Relaxed structures: Cu2SiS3

In Cu2SiS3, one S atom in 12 (site 3 of 3) was replaced by O, Te or I. All runs used one cell of 24 atoms, in which the atoms and the lattice relaxed.

Cu2SiS3 (Fdd2), relaxed in HSE12:
{"group": "Fdd2", "cell": {"a": 7.45, "b": 22.49, "c": 10.226}, "sites": [["Cu", "8a", 0, 0, 0.5072], ["Cu", "8a", 0, 0, 0.9997], ["Cu", "16b", 0.0086, 0.3281, 0.0066], ["S", "16b", 0.0042, 0.2592, 0.6216], ["S", "16b", 0.012, 0.4143, 0.1284], ["S", "16b", 0.0169, 0.087, 0.1349], ["Si", "16b", 0.0189, 0.1654, 0.0039]]}

O substituting for S (site 3 of 3) in Cu2SiS3 (Fdd2), 1 in 12, relaxed in HSE06:
24
Lattice="-3.807 -0.0083 -5.035 3.715 -0.1107 -4.9694 -3.6072 -11.3363 -0.1595" pbc="T T T"
S -1.988 -7.7 -8.97
S -1.629 -3.764 -9.035
Cu -1.801 -5.72 -7.682
Si -2.007 -9.462 -7.64
Si -1.862 -2.177 -7.466
O -3.125 -2.622 -6.486
S -3.637 -9.467 -6.358
S -3.688 -5.564 -6.351
S 0.068 -5.921 -6.314
S -0.121 -2.031 -6.326
Si -3.399 -3.767 -5.313
Cu -3.603 -7.498 -5.156
Si -0.093 -7.62 -5.118
Cu 0.102 -3.976 -5.097
Cu -0.106 -0.14 -5.085
Cu -0.218 -10.931 -4.616
S -5.594 -11.011 -3.959
S -1.87 -3.742 -3.874
S -1.725 -7.664 -3.823
S 1.538 -0.378 -3.493
Cu -2.357 -1.716 -3.028
Cu -1.731 -9.661 -2.643
Cu -1.756 -5.684 -2.643
S -3.841 -9.318 -1.445

O substituting for S (site 3 of 3) in Cu2SiS3 (Fdd2), 1 in 12, relaxed in PBEsol:
24
Lattice="-3.7245 -0.0258 -5.0333 3.6402 -0.0891 -4.9723 -3.5874 -11.1022 -0.155" pbc="T T T"
S -1.907 -7.496 -8.952
S -1.672 -3.742 -9.008
Cu -1.787 -5.612 -7.674
Si -1.972 -9.28 -7.639
Si -1.856 -2.122 -7.464
O -3.14 -2.526 -6.475
S -3.631 -9.27 -6.361
S -3.64 -5.502 -6.376
S 0.041 -5.737 -6.333
S -0.104 -1.982 -6.309
Si -3.381 -3.698 -5.305
Cu -3.574 -7.371 -5.149
Si -0.099 -7.445 -5.114
Cu 0.078 -3.871 -5.084
Cu -0.086 -0.118 -5.111
Cu -0.218 -10.638 -4.574
S -5.484 -10.861 -3.968
S -1.827 -3.691 -3.865
S -1.758 -7.486 -3.818
S 1.517 -0.309 -3.551
Cu -2.379 -1.723 -3.046
Cu -1.75 -9.432 -2.655
Cu -1.754 -5.574 -2.635
S -3.728 -9.189 -1.416

O substituting for S (site 3 of 3) in Cu2SiS3 (Fdd2), 1 in 12, relaxed in r2SCAN:
24
Lattice="-3.7603 -0.0153 -5.0362 3.6749 -0.0971 -4.9747 -3.5949 -11.208 -0.1515" pbc="T T T"
S -1.939 -7.587 -8.958
S -1.653 -3.746 -9.02
Cu -1.789 -5.66 -7.687
Si -1.984 -9.366 -7.638
Si -1.86 -2.138 -7.465
O -3.128 -2.563 -6.475
S -3.631 -9.358 -6.363
S -3.655 -5.524 -6.364
S 0.055 -5.815 -6.324
S -0.11 -1.997 -6.323
Si -3.388 -3.724 -5.31
Cu -3.596 -7.427 -5.151
Si -0.093 -7.516 -5.118
Cu 0.098 -3.91 -5.089
Cu -0.105 -0.123 -5.095
Cu -0.22 -10.779 -4.607
S -5.541 -10.938 -3.955
S -1.843 -3.715 -3.872
S -1.742 -7.559 -3.827
S 1.527 -0.339 -3.527
Cu -2.346 -1.728 -3.025
Cu -1.744 -9.529 -2.655
Cu -1.754 -5.623 -2.635
S -3.775 -9.249 -1.424

O substituting for S (site 3 of 3) in Cu2SiS3 (Fdd2), 1 in 12, relaxed in HSE12:
24
Lattice="-3.8097 -0.0049 -5.0217 3.7168 -0.1132 -4.9554 -3.6007 -11.3526 -0.1583" pbc="T T T"
S -1.618 -3.76 -9.015
S -1.996 -7.719 -8.949
Cu -1.798 -5.726 -7.665
Si -2.008 -9.473 -7.62
Si -1.857 -2.181 -7.445
O -3.117 -2.632 -6.47
S -3.631 -9.48 -6.337
S 0.071 -5.939 -6.295
S -3.684 -5.563 -6.331
S -0.121 -2.034 -6.309
Si -3.394 -3.77 -5.298
Si -0.093 -7.634 -5.104
Cu -3.596 -7.503 -5.144
Cu 0.105 -3.986 -5.085
Cu -0.106 -0.143 -5.067
Cu -0.219 -10.956 -4.613
S -5.597 -11.015 -3.948
S -1.871 -3.742 -3.862
S -1.717 -7.677 -3.809
S 1.537 -0.386 -3.473
Cu -2.34 -1.711 -3.012
Cu -1.729 -9.678 -2.629
Cu -1.752 -5.689 -2.637
S -3.848 -9.321 -1.445

Te substituting for S (site 3 of 3) in Cu2SiS3 (Fdd2), 1 in 12, relaxed in HSE06:
24
Lattice="-3.7622 0.0066 -5.1731 3.8014 0.0209 -5.2011 -3.8032 -11.3484 0.0435" pbc="T T T"
S -1.993 -7.608 -9.129
S -1.738 -3.751 -9.125
Si -1.637 -1.901 -7.893
Si -1.995 -9.38 -7.782
Cu -1.888 -5.67 -7.681
S -3.638 -9.427 -6.49
S -0.047 -1.927 -6.537
S 0.048 -5.838 -6.406
S -3.811 -5.588 -6.39
Cu -0.09 -3.854 -5.256
Cu 0.059 -0.007 -5.263
Cu -3.7 -7.529 -5.187
Si -0.125 -7.54 -5.192
Cu 0.013 -11.078 -5.065
Si -3.668 -3.914 -5.136
S -1.77 -7.608 -3.901
S -1.983 -3.81 -3.907
S 1.91 -0.163 -3.886
S -5.608 -11.074 -3.839
Cu -2.161 -1.765 -2.864
Cu -1.749 -9.549 -2.658
Cu -1.897 -5.701 -2.592
S -3.892 -9.296 -1.376
Te -0.024 -1.861 -1.412

Te substituting for S (site 3 of 3) in Cu2SiS3 (Fdd2), 1 in 12, relaxed in PBEsol:
24
Lattice="-3.6891 0.0089 -5.1515 3.7081 0.0138 -5.1653 -3.706 -11.1178 0.0316" pbc="T T T"
S -1.9 -7.416 -9.08
S -1.754 -3.728 -9.076
Si -1.6 -1.849 -7.857
Si -1.956 -9.213 -7.75
Cu -1.841 -5.567 -7.689
S -0.024 -1.884 -6.458
S -3.614 -9.255 -6.444
S 0.041 -5.657 -6.412
S -3.717 -5.545 -6.411
Cu -3.655 -7.404 -5.15
Si -0.115 -7.366 -5.173
Cu -0.02 -3.765 -5.189
Cu 0.054 -0.008 -5.213
Cu 0.009 -10.835 -5.053
Si -3.58 -3.868 -5.135
S -5.488 -10.91 -3.864
S -1.78 -7.444 -3.874
S -1.887 -3.744 -3.884
S 1.859 -0.086 -3.866
Cu -2.149 -1.761 -2.865
Cu -1.767 -9.311 -2.601
Cu -1.848 -5.585 -2.589
S -3.745 -9.137 -1.373
Te -0.066 -1.797 -1.404

Te substituting for S (site 3 of 3) in Cu2SiS3 (Fdd2), 1 in 12, relaxed in r2SCAN:
24
Lattice="-3.7235 0.0083 -5.1727 3.7491 0.016 -5.1911 -3.7479 -11.2225 0.0354" pbc="T T T"
S -1.941 -7.502 -9.119
S -1.749 -3.739 -9.115
Si -1.619 -1.865 -7.889
Si -1.974 -9.294 -7.784
Cu -1.862 -5.615 -7.713
S -3.627 -9.336 -6.487
S -0.033 -1.9 -6.516
S 0.042 -5.736 -6.423
S -3.756 -5.571 -6.414
Cu -3.69 -7.471 -5.173
Si -0.119 -7.44 -5.195
Cu -0.035 -3.799 -5.228
Cu 0.057 -0.007 -5.243
Cu 0.01 -10.949 -5.075
Si -3.62 -3.899 -5.147
S -5.545 -10.986 -3.863
S -1.776 -7.516 -3.902
S -1.929 -3.78 -3.911
S 1.882 -0.113 -3.877
Cu -2.139 -1.77 -2.87
Cu -1.782 -9.407 -2.619
Cu -1.868 -5.64 -2.595
S -3.81 -9.211 -1.373
Te -0.045 -1.828 -1.405

Te substituting for S (site 3 of 3) in Cu2SiS3 (Fdd2), 1 in 12, relaxed in HSE12:
24
Lattice="-3.7642 0.0066 -5.1636 3.8073 0.0214 -5.1944 -3.8081 -11.3598 0.0454" pbc="T T T"
S -2.002 -7.621 -9.116
S -1.729 -3.747 -9.111
Si -1.633 -1.905 -7.88
Si -1.997 -9.386 -7.768
Cu -1.888 -5.675 -7.666
S -3.634 -9.433 -6.477
S -0.046 -1.93 -6.53
S 0.05 -5.852 -6.392
S -3.813 -5.584 -6.373
Cu -0.102 -3.861 -5.255
Cu 0.058 -0.007 -5.255
Si -0.128 -7.551 -5.182
Cu -3.699 -7.531 -5.178
Cu 0.013 -11.092 -5.06
Si -3.67 -3.913 -5.125
S -1.766 -7.618 -3.893
S -1.99 -3.812 -3.898
S 1.915 -0.174 -3.881
S -5.614 -11.076 -3.827
Cu -2.155 -1.761 -2.855
Cu -1.74 -9.567 -2.66
Cu -1.9 -5.707 -2.586
S -3.905 -9.299 -1.373
Te -0.014 -1.868 -1.412

I substituting for S (site 3 of 3) in Cu2SiS3 (Fdd2), 1 in 12, spin-polarized, relaxed in HSE06:
24
Lattice="-3.7521 -0.0009 -5.1512 3.9108 -0.0102 -5.2634 -3.8173 -11.3804 0.0442" pbc="T T T"
S -1.613 -3.812 -9.152
S -1.907 -7.665 -9.144
Si -0.761 -1.855 -8.425
Si -1.908 -9.424 -7.773
Cu -1.806 -5.708 -7.69
S -3.552 -9.444 -6.471
S 0.147 -5.898 -6.446
S -3.753 -5.619 -6.412
S -0.129 -1.955 -6.408
Cu -0.16 -3.961 -5.318
Cu -3.84 -11.365 -5.238
Si -0.06 -7.591 -5.215
Cu -3.666 -7.541 -5.181
Si -3.714 -3.996 -5.09
Cu -0.054 -11.033 -4.982
S -1.709 -7.624 -3.918
S -1.986 -3.859 -3.898
S 1.822 -0.184 -3.873
S -5.661 -11.102 -3.772
Cu -1.382 -9.635 -2.91
Cu -2.346 -1.808 -2.815
Cu -1.898 -5.746 -2.566
I -0.005 -1.952 -1.422
S -3.935 -9.31 -1.328

I substituting for S (site 3 of 3) in Cu2SiS3 (Fdd2), 1 in 12, spin-polarized, relaxed in PBEsol:
24
Lattice="-3.6618 0.0035 -5.1542 3.7298 -0.0068 -5.2034 -3.6803 -11.1547 0.0211" pbc="T T T"
S -1.843 -7.47 -9.111
S -1.724 -3.788 -9.094
Si -0.79 -1.778 -8.419
Si -1.91 -9.264 -7.778
Cu -1.797 -5.626 -7.722
S -3.567 -9.265 -6.465
S 0.078 -5.724 -6.446
S -3.666 -5.562 -6.437
S -0.128 -1.917 -6.378
Cu -3.671 -11.153 -5.25
Cu -3.63 -7.418 -5.164
Si -0.088 -7.422 -5.191
Cu 0.006 -3.846 -5.213
Si -3.619 -3.934 -5.095
Cu -0.072 -10.843 -4.981
S -5.47 -10.947 -3.854
S -1.754 -7.465 -3.89
S -1.862 -3.791 -3.905
S 1.725 -0.048 -3.817
Cu -2.229 -1.802 -2.844
Cu -1.753 -9.315 -2.598
Cu -1.837 -5.617 -2.592
I 0.005 -1.875 -1.434
S -3.731 -9.186 -1.349

I substituting for S (site 3 of 3) in Cu2SiS3 (Fdd2), 1 in 12, spin-polarized, relaxed in r2SCAN:
24
Lattice="-3.6891 -0.0016 -5.1754 3.7823 -0.003 -5.2423 -3.7335 -11.2789 0.0285" pbc="T T T"
S -1.87 -7.57 -9.158
S -1.685 -3.812 -9.15
Si -0.788 -1.803 -8.432
Si -1.92 -9.359 -7.816
Cu -1.805 -5.675 -7.756
S -3.57 -9.371 -6.509
S 0.092 -5.807 -6.465
S -3.702 -5.621 -6.456
S -0.133 -1.934 -6.406
Cu -3.708 -11.272 -5.265
Cu -3.664 -7.509 -5.188
Si -0.082 -7.502 -5.224
Cu 0.002 -3.893 -5.249
Si -3.652 -3.998 -5.129
Cu -0.07 -10.91 -5.005
S -1.742 -7.557 -3.93
S -1.909 -3.847 -3.941
S -5.53 -11.037 -3.845
S 1.782 -0.077 -3.842
Cu -2.282 -1.821 -2.878
Cu -1.754 -9.434 -2.627
Cu -1.866 -5.691 -2.609
S -3.791 -9.26 -1.357
I -0.025 -1.922 -1.43

I substituting for S (site 3 of 3) in Cu2SiS3 (Fdd2), 1 in 12, spin-polarized, relaxed in HSE12:
24
Lattice="-3.7489 0.0004 -5.1451 3.9093 -0.0075 -5.2585 -3.817 -11.3939 0.0491" pbc="T T T"
S -1.912 -7.678 -9.133
S -1.602 -3.806 -9.141
Si -0.761 -1.857 -8.409
Si -1.91 -9.431 -7.763
Cu -1.805 -5.711 -7.677
S -3.547 -9.451 -6.463
S 0.149 -5.91 -6.432
S -3.751 -5.619 -6.397
S -0.127 -1.957 -6.402
Cu -0.155 -3.965 -5.31
Cu -3.836 -11.376 -5.229
Si -0.06 -7.599 -5.209
Cu -3.669 -7.547 -5.169
Si -3.707 -3.996 -5.085
Cu -0.057 -11.036 -4.986
S -1.704 -7.636 -3.914
S -1.987 -3.861 -3.892
S 1.831 -0.191 -3.869
S -5.662 -11.107 -3.761
Cu -1.409 -9.646 -2.885
Cu -2.339 -1.806 -2.81
Cu -1.896 -5.753 -2.565
I 0.001 -1.96 -1.419
S -3.937 -9.312 -1.33
